Relaxed structures: Bi2Se3

One point defect at a time was put into Bi2Se3: Bi vacancy (site 1 of 2); Se-on-Bi antisite (site 2 of 2). The perfect cell has 40 atoms. Its lattice was held, and the atoms relaxed.

A neutral Bi vacancy (site 1 of 2) in Bi2Se3 (P21/m), 40-atom cell, relaxed in r2SCAN:
39
Lattice="-7.3889 8.3242 -0.0667 -7.3889 -8.3242 -0.0667 -7.4212 0 10.3157" pbc="T T T"
Se -9.194 -1.116 -0.047
Se -1.805 -0.965 0.02
Se -9.224 3.122 0.012
Se -6.831 -5.203 0.745
Bi -6.882 -1.051 1.526
Bi -14.27 -1.03 1.459
Bi -6.792 3.122 1.457
Se -11.762 -5.203 3.348
Se -7.96 1 3.319
Se -7.96 5.244 3.319
Se -7.981 -3.12 3.447
Se -11.767 -1.015 3.391
Se -15.37 1.039 3.38
Se -4.378 -1.066 3.458
Se -11.791 3.122 3.459
Bi -12.962 -3.148 4.889
Bi -12.994 1.073 4.884
Bi -12.994 5.17 4.884
Bi -5.573 1.067 4.955
Bi -16.732 -0.997 5.112
Bi -9.301 -5.203 5.24
Bi -9.343 -1.084 5.179
Bi -9.406 3.122 5.241
Se -14.272 -5.203 6.715
Se -10.551 -3.106 6.747
Se -17.94 1.025 6.68
Se -10.498 1.061 6.785
Se -14.355 3.122 6.811
Se -10.498 5.182 6.785
Se -14.368 -1.145 6.874
Se -6.979 -0.936 6.941
Bi -15.449 -3.082 8.537
Bi -8.06 1.001 8.603
Bi -15.549 1.054 8.712
Bi -15.549 5.189 8.712
Se -20.508 1.215 10.092
Se -13.119 -3.296 10.158
Se -13.154 0.995 10.175
Se -13.154 5.249 10.175

A neutral Bi vacancy (site 1 of 2) in Bi2Se3 (P21/m), 40-atom cell, relaxed in PBEsol:
39
Lattice="-7.2228 8.2405 -0.1079 -7.2228 -8.2405 -0.1079 -7.1951 0 10.1109" pbc="T T T"
Se -9.043 -1.105 -0.07
Se -1.82 -0.955 0.038
Se -9.06 3.09 -0.003
Se -6.697 -5.15 0.811
Bi -13.916 -1.017 1.35
Bi -6.598 3.09 1.383
Bi -6.693 -1.043 1.458
Se -11.42 -5.15 3.181
Se -11.445 -1.008 3.208
Se -7.818 1.013 3.22
Se -15.026 1.074 3.178
Se -7.818 5.167 3.22
Se -7.803 -3.134 3.286
Se -4.222 -1.052 3.316
Se -11.445 3.09 3.281
Bi -12.645 -3.114 4.733
Bi -12.668 1.06 4.727
Bi -12.668 5.12 4.727
Bi -5.422 1.053 4.841
Bi -16.317 -0.987 4.935
Bi -9.094 -1.073 5.043
Bi -9.079 -5.15 5.11
Bi -9.147 3.09 5.094
Se -17.548 1.012 6.523
Se -13.861 -5.15 6.56
Se -10.325 -3.072 6.631
Se -13.942 3.09 6.632
Se -13.957 -1.118 6.681
Se -10.267 1.026 6.651
Se -10.267 5.154 6.651
Se -6.734 -0.942 6.789
Bi -15.084 -3.068 8.341
Bi -7.861 1.008 8.448
Bi -15.176 1.04 8.475
Bi -15.176 5.14 8.475
Se -19.967 1.213 9.84
Se -12.744 -3.273 9.948
Se -12.751 0.98 9.893
Se -12.751 5.201 9.893

A neutral Bi vacancy (site 1 of 2) in Bi2Se3 (P21/m), 40-atom cell, relaxed in r2SCAN+D4:
39
Lattice="-7.2404 8.2911 -0.134 -7.2404 -8.2911 -0.134 -7.1767 0 10.1579" pbc="T T T"
Se -9.057 -1.112 -0.084
Se -9.074 3.109 -0.023
Se -1.816 -0.961 0.05
Se -6.702 -5.182 0.748
Bi -13.944 -1.023 1.294
Bi -6.704 -1.05 1.428
Bi -6.605 3.109 1.357
Se -11.427 -5.182 3.157
Se -11.446 -1.01 3.2
Se -15.05 1.049 3.182
Se -7.797 1.005 3.214
Se -7.797 5.213 3.214
Se -7.81 -3.122 3.316
Se -4.205 -1.063 3.334
Se -11.46 3.109 3.275
Bi -12.647 -3.136 4.701
Bi -12.682 1.067 4.694
Bi -12.682 5.151 4.694
Bi -5.407 1.063 4.835
Bi -16.353 -0.996 4.934
Bi -9.08 -5.182 5.135
Bi -9.113 -1.077 5.068
Bi -9.164 3.109 5.123
Se -13.889 -5.182 6.54
Se -17.571 1.018 6.51
Se -10.33 -3.091 6.644
Se -13.975 3.109 6.628
Se -13.983 -1.139 6.689
Se -10.279 1.052 6.67
Se -10.279 5.166 6.67
Se -6.743 -0.933 6.823
Bi -15.092 -3.075 8.339
Bi -15.18 1.049 8.502
Bi -7.852 1.002 8.473
Bi -15.18 5.169 8.502
Se -19.984 1.229 9.807
Se -12.744 -3.301 9.941
Se -12.748 0.991 9.91
Se -12.748 5.227 9.91

A neutral Se-on-Bi antisite (site 2 of 2) in Bi2Se3 (P21/m), 40-atom cell, relaxed in r2SCAN:
40
Lattice="-7.3889 8.3242 -0.0667 -7.3889 -8.3242 -0.0667 -7.4212 0 10.3157" pbc="T T T"
Se -9.22 -0.992 0.037
Se -9.174 3.107 -0.025
Se -9.17 -5.163 0.076
Se -1.746 -1.081 0.127
Bi -14.072 -1.063 1.381
Bi -6.635 -5.208 1.49
Bi -6.758 3.114 1.462
Bi -6.783 -0.95 1.568
Se -15.275 1 3.338
Se -7.882 5.311 3.271
Se -11.75 -5.219 3.356
Se -7.912 -3.154 3.399
Se -11.684 -1.053 3.381
Se -4.387 -1.016 3.422
Se -7.947 1.059 3.413
Se -11.708 3.127 3.391
Bi -12.933 -3.079 4.828
Bi -5.595 1.004 4.935
Bi -12.979 5.155 4.866
Bi -12.833 1.059 4.99
Bi -16.53 -0.96 5.096
Bi -9.268 -5.216 5.224
Bi -9.299 -1.011 5.354
Se -9.16 3.387 5.607
Se -14.506 -5.158 6.726
Se -14.277 -1.048 6.748
Se -17.827 1.004 6.695
Se -10.356 5.076 6.741
Se -10.487 -3.195 6.773
Se -14.279 3.113 6.757
Se -6.903 -1.02 6.89
Se -10.632 0.761 6.964
Bi -15.49 1.039 8.695
Bi -15.469 5.202 8.689
Bi -8.188 1.046 8.824
Bi -15.479 -3.074 8.878
Se -20.47 1.12 9.981
Se -13.042 5.159 10.131
Se -13.043 -3.099 10.224
Se -13.065 1.028 10.195

A neutral Se-on-Bi antisite (site 2 of 2) in Bi2Se3 (P21/m), 40-atom cell, relaxed in PBEsol:
40
Lattice="-7.2228 8.2405 -0.1079 -7.2228 -8.2405 -0.1079 -7.1951 0 10.1109" pbc="T T T"
Se -9.076 -1.005 -0.006
Se -9.034 3.079 -0.023
Se -8.923 -5.123 0.106
Se -1.749 -1.044 0.15
Bi -13.727 -1.057 1.293
Bi -6.424 -5.148 1.425
Bi -6.59 3.08 1.407
Bi -6.637 -0.956 1.485
Se -11.418 -5.169 3.2
Se -11.345 -1.025 3.23
Se -14.92 1.031 3.169
Se -7.75 5.221 3.214
Se -7.747 -3.13 3.296
Se -4.23 -1.009 3.31
Se -11.262 3.108 3.335
Se -7.846 1.101 3.374
Bi -12.613 -3.063 4.71
Bi -12.521 1.049 4.83
Bi -12.629 5.13 4.758
Bi -16.18 -0.982 4.912
Bi -5.44 1.02 4.863
Bi -9.047 -5.167 5.102
Bi -9.045 -1.013 5.185
Se -9 3.232 5.275
Se -14.144 -5.113 6.472
Se -17.47 0.986 6.545
Se -10.109 4.976 6.536
Se -13.897 -1.037 6.592
Se -13.893 3.085 6.609
Se -10.277 -3.156 6.672
Se -6.65 -1.019 6.768
Se -10.314 0.873 6.766
Bi -15.133 1.031 8.46
Bi -15.12 5.144 8.474
Bi -15.089 -3.047 8.58
Bi -7.925 1.032 8.627
Se -19.874 1.081 9.705
Se -12.651 -2.993 9.946
Se -12.688 1.016 9.922
Se -12.659 5.093 9.874

A neutral Se-on-Bi antisite (site 2 of 2) in Bi2Se3 (P21/m), 40-atom cell, relaxed in r2SCAN+D4:
40
Lattice="-7.2404 8.2911 -0.134 -7.2404 -8.2911 -0.134 -7.1767 0 10.1579" pbc="T T T"
Se -9.042 3.098 -0.054
Se -9.019 -5.15 0.043
Se -9.089 -0.989 -0.001
Se -1.745 -1.074 0.165
Bi -13.742 -1.054 1.218
Bi -6.452 -5.189 1.394
Bi -6.594 3.102 1.379
Bi -6.623 -0.948 1.475
Se -11.431 -5.196 3.173
Se -11.354 -1.054 3.201
Se -14.947 1 3.162
Se -11.362 3.112 3.208
Se -7.727 5.3 3.158
Se -7.742 -3.147 3.291
Se -4.211 -1.01 3.295
Se -7.796 1.064 3.321
Bi -12.619 -3.065 4.65
Bi -12.646 5.137 4.68
Bi -5.428 1.001 4.825
Bi -12.507 1.066 4.806
Bi -16.179 -0.965 4.929
Bi -9.048 -5.198 5.116
Bi -9.064 -1.01 5.243
Se -8.913 3.367 5.468
Se -14.122 -5.142 6.548
Se -17.477 1.002 6.529
Se -13.915 -1.045 6.572
Se -13.906 3.101 6.579
Se -10.139 5.031 6.625
Se -10.281 -3.185 6.665
Se -6.662 -1.026 6.775
Se -10.39 0.769 6.854
Bi -15.131 1.038 8.49
Bi -15.111 5.181 8.491
Bi -15.115 -3.059 8.666
Bi -7.966 1.045 8.682
Se -19.915 1.12 9.65
Se -12.676 1.026 9.942
Se -12.648 5.131 9.869
Se -12.649 -3.071 9.96
